Computed properties of SrPb2TeSe2 (Imm2)

SrPb2TeSe2 was built from SrPb2Te3 (Immm) by replacing 66.7% of the Te by Se in an ordered pattern.

VASP relaxed the cell in PBEsol, with PBE PAW potentials (Se, Sr_sv, Te, Pb_d), a 450 eV cutoff, Gaussian smearing of 0.02 eV. That geometry also served for the hybrid HSE06 (VASP). A copy was also relaxed with the machine-learned potential PET-MAD-S 1.6.

Computing times, on virtual CPUs of a shared Intel Xeon server
Method | k-points | One run
PBEsol (VASP) | 6×6×6 | 2.4 min on 1 CPU
r2SCAN (VASP) | 6×6×6 | 4 min on 1 CPU
mTASK (VASP) | 6×6×6 | 3.4 min on 1 CPU
HSE06 (VASP) | 3×3×3 | 80 s on 8 CPUs
PET-MAD-S 1.6 | n/a | under 1 s on 1 CPU
One run is the wall time to compute the 6-atom cell from scratch, at fixed geometry with those k-points, plus any analysis of its bands, orbitals and charges, which differs between methods.

Spin-orbit coupling is left out of the properties listed below, though the crystal holds Pb and Te.

The crystal is orthorhombic (Imm2). Its primitive cell in extended XYZ format, in Å:
6
Lattice="-4.4289 0 0 0 6.2668 0 2.2145 -3.1334 -6.6581" pbc="T T T"
Sr -2.214 3.133 -6.496
Se 0 3.133 -0.05
Se 0 3.133 -4.386
Te -2.214 0 -2.273
Pb -2.214 3.133 -2.199
Pb 0 0 -4.57

Property | Method and value
Band gap (eV) | PBEsol gives 1.02, HSE06 gives 1.52
Formation energy (eV/atom) | PBEsol gives −0.954, PET-MAD-S 1.6 gives −1.162
Volume per atom (Å³) | PBEsol gives 30.80, PET-MAD-S 1.6 gives 31.94
Bulk modulus (GPa) | PBEsol gives 47
Harmonic-mean hole mass (m_e) | PBEsol gives 0.16
Shear modulus (GPa) | PBEsol gives 22

In PBEsol the gap is indirect; the valence edge is mainly Te p and Pb s; the conduction edge is mainly Pb p. mTASK in the program VASP disagrees on the band gap, giving 2.02 eV.

At 0 K, PBEsol finds no imaginary vibration at the zone centre, though r2SCAN in the program VASP finds a vibration that is very soft or unstable. Its PBEsol energy of mixing from SrPb2Te3 and SrPb2Se3 in the Immm structure is +14 meV/atom.